Monoclinic Ge4SeSTe2 from first principles

Ge4SeSTe2 was derived from Pb2SeTe (R-3m; itself made from PbSe by substitution) by replacing 50% of the Se by S in an ordered pattern, then replacing Pb by Ge.

How was it computed?
The geometry is from PBEsol (420 eV cutoff) under symmetry constraints. Single-point runs followed with the hybrid HSEsol. Values from the machine-learned potential MACE-MPA-0 follow a separate relaxation.

Computing times, on virtual CPUs of a shared Intel Xeon (Granite Rapids) server
Method | k-points | One run
PBEsol | 6×9×6 | 2.5 min on 2 CPUs
r2SCAN | 6×9×6 | 2.1 min on 2 CPUs
HSEsol | 3×5×3 | 4.8 min on 1 CPU
MACE-MPA-0 | n/a | under 1 s on 1 CPU
One run is the wall time to compute the 8-atom cell from scratch, at fixed geometry with those k-points, plus any analysis of its bands, orbitals and charges, which differs between methods.

A machine-learned potential finds that this structure, once disturbed, distorts and gains at least 31 meV per atom. Spin-orbit coupling is left out of the properties listed below, though the crystal holds Te. The formation energy's elemental references include the S8 molecule.

Where are the atoms?
The crystal is monoclinic (P2/m). Its primitive cell in extended XYZ format, in Å:
8
Lattice="-2.0101 1.1605 6.5307 -2.0118 -3.4845 0 6.0327 -3.483 0.001" pbc="T T T"
S 2.011 -1.161 3.266
Se -2.011 -1.162 3.265
Te 0 0 0
Te 2.01 -3.484 0.001
Ge 0.032 -0.019 4.763
Ge 1.981 -3.467 4.744
Ge 3.99 -2.304 1.769
Ge 0.03 -2.34 1.788

What is known of its stability?
At 0 K, MACE-MPA-0 finds it unstable, with imaginary vibration at the zone centre (down to 97i cm⁻¹).

What does the calculation predict?
Property | Method and value
Band gap (eV) | PBEsol gives 0.00, HSEsol gives 0.29
Formation energy (eV/atom) | PBEsol gives −0.154, MACE-MPA-0 gives −0.139
Volume per atom (Å³) | PBEsol gives 22.88, MACE-MPA-0 gives 24.12
Bulk modulus (GPa) | PBEsol gives 62, MACE-MPA-0 gives 56
Shear modulus (GPa) | PBEsol gives 47, MACE-MPA-0 gives 33

It has no band gap in PBEsol.